Relaxed structures: GaN

In GaN, one N atom in 18 was replaced by C, O or P. All runs used one cell of 36 atoms, in which the atoms and the lattice relaxed.

O substituting for N in GaN (P63mc), 1 in 18, relaxed in PBE (VASP):
{"group": "R3m", "cell": {"a": 9.694, "c": 15.823}, "sites": [["Ga", "3a", 0, 0, 0.2721], ["Ga", "3a", 0, 0, 0.6111], ["Ga", "3a", 0, 0, 0.9444], ["Ga", "9b", 0.1031, 0.5516, 0.1126], ["Ga", "9b", 0.111, 0.5555, 0.7774], ["Ga", "9b", 0.111, 0.222, 0.7776], ["Ga", "18c", 0.0001, 0.3339, 0.6109], ["N", "3a", 0, 0, 0.0701], ["N", "3a", 0, 0, 0.7362], ["N", "9b", 0.1107, 0.5554, 0.9033], ["N", "9b", 0.1109, 0.2219, 0.5698], ["N", "9b", 0.111, 0.2221, 0.9029], ["N", "18c", 0.0006, 0.3336, 0.0695], ["O", "3a", 0, 0, 0.4025]]}

P substituting for N in GaN (P63mc), 1 in 18, relaxed in PBE (VASP):
{"group": "R3m", "cell": {"a": 9.766, "c": 15.935}, "sites": [["Ga", "3a", 0, 0, 0.2767], ["Ga", "3a", 0, 0, 0.6115], ["Ga", "3a", 0, 0, 0.9266], ["Ga", "9b", 0.0876, 0.5438, 0.7836], ["Ga", "9b", 0.1076, 0.5538, 0.4416], ["Ga", "9b", 0.111, 0.222, 0.4446], ["Ga", "18c", 0.0003, 0.3319, 0.9453], ["N", "3a", 0, 0, 0.4035], ["N", "3a", 0, 0, 0.7367], ["N", "9b", 0.106, 0.553, 0.5651], ["N", "9b", 0.1069, 0.5535, 0.9068], ["N", "9b", 0.1106, 0.5553, 0.2373], ["N", "18c", 0.0016, 0.3385, 0.0698], ["P", "3a", 0, 0, 0.0674]]}
